Relaxed structures: Cd3Hg2Se5

In Cd3Hg2Se5, a fraction x of the Se atoms was replaced by S. Every composition used one cell of 10 atoms with 5 of these sites, and the atoms and the lattice relaxed.

Cd3Hg2Se5 (Imm2), relaxed in HSE06 (VASP):
{"group": "Imm2", "cell": {"a": 4.36, "b": 21.776, "c": 6.162}, "sites": [["Cd", "2a", 0, 0, 0.0012], ["Cd", "4d", 0, 0.4003, 0.0004], ["Hg", "4d", 0, 0.1996, 0.9996], ["Se", "2b", 0, 0.5, 0.7494], ["Se", "4d", 0, 0.0993, 0.7485], ["Se", "4d", 0, 0.3003, 0.7512]]}

Cd3Hg2Se3S2 (Cm), relaxed in PBEsol (VASP):
{"group": "Cm", "cell": {"a": 22.061, "b": 4.251, "c": 6.008, "beta": 105.79}, "sites": [["Cd", "2a", 0.0045, 0, 0.9966], ["Cd", "2a", 0.0991, 0.5, 0.6129], ["Cd", "2a", 0.3959, 0, 0.3861], ["Hg", "2a", 0.1993, 0, 0.1922], ["Hg", "2a", 0.3015, 0.5, 0.8139], ["S", "2a", 0.1009, 0, 0.8469], ["S", "2a", 0.2984, 0, 0.0489], ["Se", "2a", 0.0001, 0.5, 0.2495], ["Se", "2a", 0.1995, 0.5, 0.4545], ["Se", "2a", 0.4009, 0.5, 0.6485]]}

Cd3Hg2Se3S2 (Cm), relaxed in r2SCAN (VASP):
{"group": "Cm", "cell": {"a": 22.238, "b": 4.287, "c": 6.054, "beta": 105.8}, "sites": [["Cd", "2a", 0.0044, 0, 0.0114], ["Cd", "2a", 0.0991, 0.5, 0.5852], ["Cd", "2a", 0.3959, 0, 0.4052], ["Hg", "2a", 0.1994, 0, 0.2063], ["Hg", "2a", 0.3015, 0.5, 0.7901], ["S", "2a", 0.1007, 0, 0.3547], ["S", "2a", 0.2986, 0, 0.5483], ["Se", "2a", 0.0001, 0.5, 0.7504], ["Se", "2a", 0.1994, 0.5, 0.9446], ["Se", "2a", 0.401, 0.5, 0.1537]]}

Cd3Hg2Se2S3 (Imm2), relaxed in HSE06 (VASP):
{"group": "Imm2", "cell": {"a": 4.248, "b": 21.236, "c": 6.009}, "sites": [["Cd", "2a", 0, 0, 0.0091], ["Cd", "4d", 0, 0.4005, 0.9875], ["Hg", "4d", 0, 0.2038, 0.008], ["S", "2b", 0, 0.5, 0.7479], ["S", "4d", 0, 0.3001, 0.751], ["Se", "4d", 0, 0.1011, 0.75]]}

Cd3Hg2Se2S3 (Imm2), relaxed in PBEsol (VASP):
{"group": "Imm2", "cell": {"a": 4.216, "b": 21.043, "c": 5.954}, "sites": [["Cd", "2b", 0, 0.5, 0.0083], ["Cd", "4d", 0, 0.0991, 0.9869], ["Hg", "4d", 0, 0.296, 0.0096], ["S", "2a", 0, 0, 0.7462], ["S", "4d", 0, 0.1996, 0.7519], ["Se", "4d", 0, 0.3989, 0.7493]]}

Cd3Hg2Se2S3 (Imm2), relaxed in r2SCAN (VASP):
{"group": "Imm2", "cell": {"a": 4.251, "b": 21.216, "c": 6.003}, "sites": [["Cd", "2a", 0, 0, 0.0089], ["Cd", "4d", 0, 0.4009, 0.9878], ["Hg", "4d", 0, 0.2043, 0.0084], ["S", "2b", 0, 0.5, 0.7468], ["S", "4d", 0, 0.3006, 0.7515], ["Se", "4d", 0, 0.101, 0.7495]]}

Cd3Hg2SeS4 (Imm2), relaxed in HSE06 (VASP):
{"group": "Imm2", "cell": {"a": 4.213, "b": 21.056, "c": 5.957}, "sites": [["Cd", "2a", 0, 0, 0.983], ["Cd", "4d", 0, 0.3963, 0.0038], ["Hg", "4d", 0, 0.1987, 0.0058], ["S", "4d", 0, 0.1013, 0.7469], ["S", "4d", 0, 0.2984, 0.752], ["Se", "2b", 0, 0.5, 0.7502]]}

Cd3Hg2SeS4 (Imm2), relaxed in PBEsol (VASP):
{"group": "Imm2", "cell": {"a": 4.181, "b": 20.864, "c": 5.901}, "sites": [["Cd", "2a", 0, 0, 0.9814], ["Cd", "4d", 0, 0.3963, 0.0036], ["Hg", "4d", 0, 0.1983, 0.0072], ["S", "4d", 0, 0.1012, 0.7456], ["S", "4d", 0, 0.2983, 0.7533], ["Se", "2b", 0, 0.5, 0.7492]]}

Cd3Hg2SeS4 (Imm2), relaxed in r2SCAN (VASP):
{"group": "Imm2", "cell": {"a": 4.217, "b": 21.032, "c": 5.951}, "sites": [["Cd", "2a", 0, 0, 0.9822], ["Cd", "4d", 0, 0.3963, 0.0034], ["Hg", "4d", 0, 0.198, 0.0073], ["S", "4d", 0, 0.101, 0.7453], ["S", "4d", 0, 0.2983, 0.7533], ["Se", "2b", 0, 0.5, 0.7492]]}

Cd3Hg2S5 (Imm2), relaxed in HSE06 (VASP):
{"group": "Imm2", "cell": {"a": 4.177, "b": 20.869, "c": 5.909}, "sites": [["Cd", "2b", 0, 0.5, 0.0017], ["Cd", "4d", 0, 0.0997, 0.0005], ["Hg", "4d", 0, 0.3005, 0.9991], ["S", "2a", 0, 0, 0.7496], ["S", "4d", 0, 0.1996, 0.7514], ["S", "4d", 0, 0.4008, 0.7483]]}

Cd3Hg2S5 (Imm2), relaxed in PBEsol (VASP):
{"group": "Imm2", "cell": {"a": 4.145, "b": 20.683, "c": 5.854}, "sites": [["Cd", "2b", 0, 0.5, 0.0011], ["Cd", "4d", 0, 0.0994, 0.0003], ["Hg", "4d", 0, 0.3008, 0.9999], ["S", "2a", 0, 0, 0.7484], ["S", "4d", 0, 0.1994, 0.7527], ["S", "4d", 0, 0.4011, 0.7473]]}
